Relaxed structures: HfTaC2

In HfTaC2, one C atom in 14 was replaced by B, F or Cl. All runs used one cell of 28 atoms, in which the atoms and the lattice relaxed.

B substituting for C in HfTaC2 (R-3m), 1 in 14, relaxed in PBE:
{"group": "R3", "cell": {"a": 8.529, "c": 15.865}, "sites": [["B", "3a", 0, 0, 0.7534], ["C", "3a", 0, 0, 0.2469], ["C", "9b", 0.0467, 0.2371, 0.42], ["C", "9b", 0.0483, 0.2386, 0.9136], ["C", "9b", 0.1431, 0.7137, 0.7532], ["C", "9b", 0.1431, 0.715, 0.2466], ["Hf", "3a", 0, 0, 0.0003], ["Hf", "9b", 0.0484, 0.2409, 0.6659], ["Hf", "9b", 0.1426, 0.7138, 0.0002], ["Ta", "3a", 0, 0, 0.5], ["Ta", "9b", 0.0482, 0.2382, 0.1666], ["Ta", "9b", 0.1415, 0.7144, 0.5004]]}

F substituting for C in HfTaC2 (R-3m), 1 in 14, relaxed in PBE:
{"group": "R3", "cell": {"a": 8.55, "c": 15.9}, "sites": [["C", "3a", 0, 0, 0.2463], ["C", "9b", 0.049, 0.2362, 0.9123], ["C", "9b", 0.0497, 0.2412, 0.4202], ["C", "9b", 0.1408, 0.7145, 0.753], ["C", "9b", 0.1434, 0.7155, 0.2485], ["F", "3a", 0, 0, 0.7465], ["Hf", "3a", 0, 0, 0.9999], ["Hf", "9b", 0.0462, 0.2498, 0.661], ["Hf", "9b", 0.1422, 0.7122, 0.0021], ["Ta", "3a", 0, 0, 0.4986], ["Ta", "9b", 0.0413, 0.2372, 0.166], ["Ta", "9b", 0.1201, 0.7127, 0.5065]]}

Cl substituting for C in HfTaC2 (R-3m), 1 in 14, relaxed in PBE:
{"group": "R3", "cell": {"a": 8.613, "c": 15.992}, "sites": [["C", "3a", 0, 0, 0.7537], ["C", "9b", 0.0458, 0.8078, 0.914], ["C", "9b", 0.0534, 0.8151, 0.4168], ["C", "9b", 0.1419, 0.4264, 0.2468], ["C", "9b", 0.1495, 0.4302, 0.7555], ["Cl", "3a", 0, 0, 0.2448], ["Hf", "3a", 0, 0, 0.0002], ["Hf", "9b", 0.0442, 0.8088, 0.6649], ["Hf", "9b", 0.1261, 0.4113, 0.0082], ["Ta", "3a", 0, 0, 0.501], ["Ta", "9b", 0.0451, 0.7788, 0.16], ["Ta", "9b", 0.1382, 0.4293, 0.5006]]}
